Ho3Fe6Sn5 (Immm)

The starting structure is that of Sm3Co6Sn5 (Immm), with Sm replaced by Ho, and Co replaced by Fe.

Method
VASP relaxed the atoms and the lattice in PBE, with PBE PAW potentials (Fe_pv, Sn_d, Ho_3), a 520 eV cutoff, Gaussian smearing of 0.1 eV and 7×7×7 k-points along the computed cell's own vectors. The spins are collinear and spin–orbit coupling is left out, so no moment has an orbital part. An atom's moment is the part within a sphere round it, so the atoms' moments needn't add up to the cell's. In a test, such moments on V to Ni lay typically 0.2 to 0.4 μB from measured ordered moments. In a test, a search of spin orders like the one below ended with antiparallel spins for three in four known antiferromagnets, and with parallel ones for seven in eight ferromagnets.

Computing times, on virtual CPUs of a shared server
Method | k-points | Work | Runs | Total CPU time
PBE (VASP) | 7×7×7 | 1 cell of 14 atoms, relaxed | 8 | 55 h
A total includes any relaxation, mostly from another method's geometry, and further runs for band edges, spin states, other properties or references, whose cells and meshes can differ.

The 4f electrons of Ho are frozen in the core, as in Ho³⁺, so no computed moment includes theirs. By Hund's rules the free ion has 10 μB, from spin and orbit together, and a crystal's field can lower that. The PBE formation energy is against the pure elements, each relaxed by the same method, and has no fitted corrections. In a test on known compounds, such values lay typically 0.05 eV per atom from measured enthalpies, and over 0.18 in one case of ten. It doesn't show whether the crystal is stable against other compounds.

Structure
The crystal is orthorhombic (Immm). Its 14-atom cell in POSCAR format:
Ho3Fe6Sn5
1.0
4.3346 0 0
-2.1673 5.0242 6.1674
2.1673 -5.0242 6.1674
Fe Sn Ho
6 5 3
Direct
0.2714 0.3708 0.828
0.7286 0.6292 0.172
0.7286 0.828 0.3708
0.1964 0.6964 0.3036
0.8036 0.3036 0.6964
0.2714 0.172 0.6292
0.6558 0.978 0.6664
0.6558 0.3336 0.022
0.3442 0.6664 0.978
0.5 0.5 0.5
0.3442 0.022 0.3336
0 0.3137 0.3137
0 0.6863 0.6863
0 0 0

Spin moments in μB, without the 4f electrons of Ho, in the same order of atoms:
PBE: −2.14 2.14 2.14 2.34 −2.34 −2.14 0.01 0.01 −0.01 0.00 −0.01 0.00 0.00 0.00

Results
Property | Method and value
Net spin moment of the 14-atom cell, without the 4f electrons of Ho | PBE gives 0.00 μB
Formation energy | PBE gives −0.276 eV/atom
Volume | PBE gives 19.19 Å³ per atom

In PBE the state given has antiparallel spins that cancel, and no gap or one of under 0.1 eV. Its spins started with sizes of 3 μB on Fe. The crystal was first relaxed from a start with parallel spins, and two other patterns of signs were then tried at that geometry. The lower lay 32 meV per atom of Fe below the first state, so it was relaxed in its turn and is the one given. The first had parallel spins, with a net moment of 12.38 μB for this cell. An order that wasn't tried may lie lower. The relaxation kept the symmetry of the atoms and their starting spins. Any distortions of under 0.02 Å were then averaged out.